Relaxed structures: AgCu2Al

In AgCu2Al, every Al atom was replaced by Ti, Sn or Pt. Each began in the structure of AgCu2Al, and the atoms and the lattice relaxed within its symmetry.

AgCu2Al (I-4m2), relaxed in PBEsol (our DFT code):
{"group": "I-4m2", "cell": {"a": 3.721, "c": 7.747}, "sites": [["Ag", "2a", 0, 0, 0], ["Al", "2c", 0, 0.5, 0.25], ["Cu", "2b", 0, 0, 0.5], ["Cu", "2d", 0, 0.5, 0.75]]}

AgCu2Al (I-4m2), relaxed in LDA (VASP):
{"group": "I-4m2", "cell": {"a": 3.682, "c": 7.68}, "sites": [["Ag", "2b", 0, 0, 0.5], ["Al", "2d", 0, 0.5, 0.75], ["Cu", "2a", 0, 0, 0], ["Cu", "2c", 0, 0.5, 0.25]]}

AgCu2Al (I-4m2), relaxed in r2SCAN+SOC (our DFT code):
{"group": "I-4m2", "cell": {"a": 3.734, "c": 7.799}, "sites": [["Ag", "2b", 0, 0, 0.5], ["Al", "2d", 0, 0.5, 0.75], ["Cu", "2a", 0, 0, 0], ["Cu", "2c", 0, 0.5, 0.25]]}

AgCu2Ti (I-4m2), relaxed in r2SCAN (our DFT code):
{"group": "I-4m2", "cell": {"a": 3.93, "c": 7.325}, "sites": [["Ag", "2b", 0, 0, 0.5], ["Cu", "2a", 0, 0, 0], ["Cu", "2c", 0, 0.5, 0.25], ["Ti", "2d", 0, 0.5, 0.75]]}

AgCu2Ti (I-4m2), relaxed in LDA (VASP):
{"group": "I-4m2", "cell": {"a": 3.877, "c": 7.157}, "sites": [["Ag", "2b", 0, 0, 0.5], ["Cu", "2a", 0, 0, 0], ["Cu", "2c", 0, 0.5, 0.25], ["Ti", "2d", 0, 0.5, 0.75]]}

AgCu2Ti (I-4m2), relaxed in r2SCAN+SOC (our DFT code):
{"group": "I-4m2", "cell": {"a": 3.929, "c": 7.325}, "sites": [["Ag", "2b", 0, 0, 0.5], ["Cu", "2a", 0, 0, 0], ["Cu", "2c", 0, 0.5, 0.25], ["Ti", "2d", 0, 0.5, 0.75]]}

AgCu2Sn (I-4m2), relaxed in PBEsol (our DFT code):
{"group": "I-4m2", "cell": {"a": 3.907, "c": 8.028}, "sites": [["Ag", "2b", 0, 0, 0.5], ["Cu", "2a", 0, 0, 0], ["Cu", "2c", 0, 0.5, 0.25], ["Sn", "2d", 0, 0.5, 0.75]]}

AgCu2Sn (I-4m2), relaxed in LDA (VASP):
{"group": "I-4m2", "cell": {"a": 3.87, "c": 7.938}, "sites": [["Ag", "2b", 0, 0, 0.5], ["Cu", "2a", 0, 0, 0], ["Cu", "2c", 0, 0.5, 0.25], ["Sn", "2d", 0, 0.5, 0.75]]}

AgCu2Sn (I-4m2), relaxed in r2SCAN+SOC (our DFT code):
{"group": "I-4m2", "cell": {"a": 3.936, "c": 8.079}, "sites": [["Ag", "2b", 0, 0, 0.5], ["Cu", "2a", 0, 0, 0], ["Cu", "2c", 0, 0.5, 0.25], ["Sn", "2d", 0, 0.5, 0.75]]}

AgCu2Pt (I-4m2), relaxed in r2SCAN (our DFT code):
{"group": "I-4m2", "cell": {"a": 3.78, "c": 7.814}, "sites": [["Ag", "2b", 0, 0, 0.5], ["Cu", "2a", 0, 0, 0], ["Cu", "2c", 0, 0.5, 0.25], ["Pt", "2d", 0, 0.5, 0.75]]}

AgCu2Pt (I-4m2), relaxed in LDA (VASP):
{"group": "I-4m2", "cell": {"a": 3.723, "c": 7.691}, "sites": [["Ag", "2b", 0, 0, 0.5], ["Cu", "2a", 0, 0, 0], ["Cu", "2c", 0, 0.5, 0.25], ["Pt", "2d", 0, 0.5, 0.75]]}

AgCu2Pt (I-4m2), relaxed in r2SCAN+SOC (our DFT code):
{"group": "I-4m2", "cell": {"a": 3.778, "c": 7.812}, "sites": [["Ag", "2b", 0, 0, 0.5], ["Cu", "2a", 0, 0, 0], ["Cu", "2c", 0, 0.5, 0.25], ["Pt", "2d", 0, 0.5, 0.75]]}

AgCu2Sn (I-4m2), held on the lattice of AgCu2Al, relaxed in r2SCAN (our DFT code):
{"group": "I-4m2", "cell": {"a": 3.737, "c": 7.792}, "sites": [["Ag", "2b", 0, 0, 0.5], ["Cu", "2a", 0, 0, 0], ["Cu", "2c", 0, 0.5, 0.25], ["Sn", "2d", 0, 0.5, 0.75]]}

AgCu2Sn (I-4m2), held on the lattice of AgCu2Al, relaxed in PBEsol (our DFT code):
{"group": "I-4m2", "cell": {"a": 3.721, "c": 7.748}, "sites": [["Ag", "2b", 0, 0, 0.5], ["Cu", "2a", 0, 0, 0], ["Cu", "2c", 0, 0.5, 0.25], ["Sn", "2d", 0, 0.5, 0.75]]}

AgCu2Sn (I-4m2), held on the lattice of AgCu2Al, relaxed in LDA (VASP):
{"group": "I-4m2", "cell": {"a": 3.682, "c": 7.679}, "sites": [["Ag", "2b", 0, 0, 0.5], ["Cu", "2a", 0, 0, 0], ["Cu", "2c", 0, 0.5, 0.25], ["Sn", "2d", 0, 0.5, 0.75]]}

AgCu2Sn (I-4m2), held on the lattice of AgCu2Al, relaxed in r2SCAN+SOC (our DFT code):
{"group": "I-4m2", "cell": {"a": 3.734, "c": 7.799}, "sites": [["Ag", "2b", 0, 0, 0.5], ["Cu", "2a", 0, 0, 0], ["Cu", "2c", 0, 0.5, 0.25], ["Sn", "2d", 0, 0.5, 0.75]]}
